Relaxed structures: InGaSeTe

One point defect at a time was put into InGaSeTe: Ga-on-In antisite (site 3 of 3); O interstitial. The perfect cell has 36 atoms. Its lattice was held, and the atoms relaxed.

InGaSeTe (P3m1), relaxed in r2SCAN+D4:
{"group": "P3m1", "cell": {"a": 4.047, "c": 25.545}, "sites": [["Ga", "1a", 0, 0, 0.055], ["Ga", "1b", "1/3", "2/3", 0.2777], ["Ga", "1c", "2/3", "1/3", 0.612], ["In", "1a", 0, 0, 0.9532], ["In", "1b", "1/3", "2/3", 0.3799], ["In", "1c", "2/3", "1/3", 0.7146], ["Se", "1a", 0, 0, 0.5715], ["Se", "1a", 0, 0, 0.7633], ["Se", "1c", "2/3", "1/3", 0.2371], ["Te", "1b", "1/3", "2/3", 0.1047], ["Te", "1b", "1/3", "2/3", 0.8937], ["Te", "1c", "2/3", "1/3", 0.4392]]}

A neutral Ga-on-In antisite (site 3 of 3) in InGaSeTe (P3m1), 36-atom cell, relaxed in r2SCAN+D3(BJ):
{"group": "P31m", "cell": {"a": 7.001, "c": 25.412}, "sites": [["Ga", "1a", 0, 0, 0.6174], ["Ga", "1a", 0, 0, 0.7148], ["Ga", "2b", "1/3", "2/3", 0.6125], ["Ga", "3c", 0, 0.3335, 0.2783], ["Ga", "3c", 0, 0.6668, 0.054], ["In", "2b", "1/3", "2/3", 0.7151], ["In", "3c", 0, 0.3333, 0.381], ["In", "3c", 0, 0.6668, 0.9517], ["Se", "1a", 0, 0, 0.2374], ["Se", "2b", "1/3", "2/3", 0.2373], ["Se", "3c", 0, 0.6708, 0.5736], ["Se", "3c", 0, 0.6866, 0.7606], ["Te", "1a", 0, 0, 0.4406], ["Te", "2b", "1/3", "2/3", 0.4407], ["Te", "3c", 0, 0.3334, 0.104], ["Te", "3c", 0, 0.3337, 0.8917]]}

A neutral Ga-on-In antisite (site 3 of 3) in InGaSeTe (P3m1), 36-atom cell, relaxed in rVV10:
{"group": "P31m", "cell": {"a": 7.18, "c": 25.131}, "sites": [["Ga", "1a", 0, 0, 0.2834], ["Ga", "1a", 0, 0, 0.3841], ["Ga", "2b", "1/3", "2/3", 0.389], ["Ga", "3c", 0, 0.3331, 0.9444], ["Ga", "3c", 0, 0.6666, 0.7234], ["In", "2b", "1/3", "2/3", 0.283], ["In", "3c", 0, 0.3332, 0.0501], ["In", "3c", 0, 0.6669, 0.6173], ["Se", "1a", 0, 0, 0.7656], ["Se", "2b", "1/3", "2/3", 0.7657], ["Se", "3c", 0, 0.3139, 0.2363], ["Se", "3c", 0, 0.3291, 0.4293], ["Te", "1a", 0, 0, 0.5564], ["Te", "2b", "1/3", "2/3", 0.5565], ["Te", "3c", 0, 0.6662, 0.1113], ["Te", "3c", 0, 0.6665, 0.8932]]}

A neutral Ga-on-In antisite (site 3 of 3) in InGaSeTe (P3m1), 36-atom cell, relaxed in r2SCAN+D4:
{"group": "P31m", "cell": {"a": 7.01, "c": 25.545}, "sites": [["Ga", "1a", 0, 0, 0.6176], ["Ga", "1a", 0, 0, 0.7145], ["Ga", "2b", "1/3", "2/3", 0.6127], ["Ga", "3c", 0, 0.3334, 0.2785], ["Ga", "3c", 0, 0.6668, 0.0539], ["In", "2b", "1/3", "2/3", 0.7148], ["In", "3c", 0, 0.3332, 0.3807], ["In", "3c", 0, 0.6667, 0.952], ["Se", "1a", 0, 0, 0.2378], ["Se", "2b", "1/3", "2/3", 0.2378], ["Se", "3c", 0, 0.6708, 0.574], ["Se", "3c", 0, 0.6866, 0.76], ["Te", "1a", 0, 0, 0.44], ["Te", "2b", "1/3", "2/3", 0.4401], ["Te", "3c", 0, 0.3334, 0.1037], ["Te", "3c", 0, 0.3337, 0.8924]]}

A neutral O interstitial in InGaSeTe (P3m1), 36-atom cell, relaxed in r2SCAN+D3(BJ):
37
Lattice="0 7.0014 0 -6.0634 3.5007 0 0 0 25.4125" pbc="T T T"
O -3.43 7.355 0.073
Ga -0.099 0.058 1.506
Ga -2.021 3.386 1.506
Ga -3.927 7.068 1.746
Te -4.041 4.623 2.713
Te -0.038 4.691 2.713
Te -1.933 1.218 3.024
Se -4.021 2.351 6.112
Se -1.996 5.845 6.112
Se -6.024 5.857 6.125
Ga -1.995 1.182 7.141
Ga -4.012 4.682 7.152
Ga -6.035 8.188 7.152
In -2.001 1.178 9.745
In -4.016 4.677 9.753
In -6.042 8.186 9.753
Te -4.018 2.344 11.264
Te -6.044 5.846 11.254
Te -2 5.85 11.264
Se -2.041 3.49 14.511
Se -4.066 6.988 14.494
Se -0.019 6.99 14.511
Ga -0.017 2.324 15.539
Ga -2.048 5.829 15.535
Ga -4.061 9.315 15.535
In -2.055 5.827 18.148
In -4.066 9.309 18.148
In -0.025 2.319 18.154
Se -2.052 3.495 19.379
Se -4.075 6.982 19.412
Se -0.021 6.978 19.379
Te -1.936 1.216 22.397
Te -4.148 4.406 22.755
Te -0.28 4.707 22.755
In -4.068 6.987 23.613
In -2.125 3.261 24.321
In -0.259 7.032 24.321

A neutral O interstitial in InGaSeTe (P3m1), 36-atom cell, relaxed in rVV10:
37
Lattice="0 7.1798 0 -6.2179 3.5899 0 0 0 25.1314" pbc="T T T"
O -3.477 7.566 0.064
Ga -2.075 3.478 1.532
Ga -0.098 7.234 1.532
Ga -4.028 7.247 1.757
Te -4.146 4.748 2.75
Te -0.033 4.805 2.75
Te -1.989 1.245 3.058
Se -4.123 2.411 5.974
Se -6.172 6.009 5.99
Se -2.046 5.993 5.974
Ga -2.045 1.213 7.029
Ga -4.111 4.803 7.034
Ga -6.187 8.398 7.034
In -2.053 1.208 9.685
In -4.118 4.795 9.687
In -6.197 8.396 9.687
Te -4.123 2.404 11.209
Te -6.197 5.995 11.196
Te -2.052 5.997 11.209
Se -2.092 3.58 14.28
Se -4.17 7.166 14.264
Se -0.018 7.168 14.28
Ga -0.019 2.383 15.329
Ga -2.099 5.978 15.324
Ga -4.163 9.552 15.324
In -0.03 2.376 17.995
In -2.11 5.974 17.988
In -4.172 9.545 17.988
Se -2.109 3.584 19.235
Se -0.023 7.152 19.235
Se -4.184 7.157 19.267
Te -1.997 1.24 22.078
Te -4.258 4.523 22.431
Te -0.284 4.821 22.431
In -4.181 7.159 23.308
In -2.186 3.347 24.015
In -0.267 7.203 24.015

A neutral O interstitial in InGaSeTe (P3m1), 36-atom cell, relaxed in r2SCAN+D4:
37
Lattice="0 7.0098 0 -6.0707 3.5049 0 0 0 25.545" pbc="T T T"
O -3.437 7.362 0.079
Ga -2.024 3.389 1.512
Ga -0.101 7.067 1.512
Ga -3.932 7.076 1.753
Te -4.047 4.627 2.719
Te -0.04 4.696 2.719
Te -1.937 1.219 3.03
Se -4.026 2.353 6.154
Se -6.033 5.863 6.166
Se -1.998 5.852 6.154
Ga -1.998 1.183 7.183
Ga -4.017 4.688 7.193
Ga -6.043 8.197 7.193
In -2.003 1.18 9.79
In -4.021 4.683 9.797
In -6.049 8.196 9.797
Te -4.023 2.347 11.308
Te -6.05 5.853 11.299
Te -2.002 5.857 11.308
Se -2.043 3.494 14.595
Se -4.07 6.997 14.58
Se -0.019 6.998 14.595
Ga -0.017 2.327 15.623
Ga -2.05 5.835 15.619
Ga -4.066 9.327 15.619
In -0.025 2.322 18.24
In -2.056 5.834 18.235
In -4.07 9.322 18.235
Se -2.053 3.498 19.467
Se -4.079 6.992 19.497
Se -0.02 6.988 19.467
Te -1.939 1.217 22.531
Te -4.153 4.413 22.891
Te -0.278 4.712 22.891
In -4.072 6.996 23.75
In -2.127 3.266 24.455
In -0.259 7.04 24.455
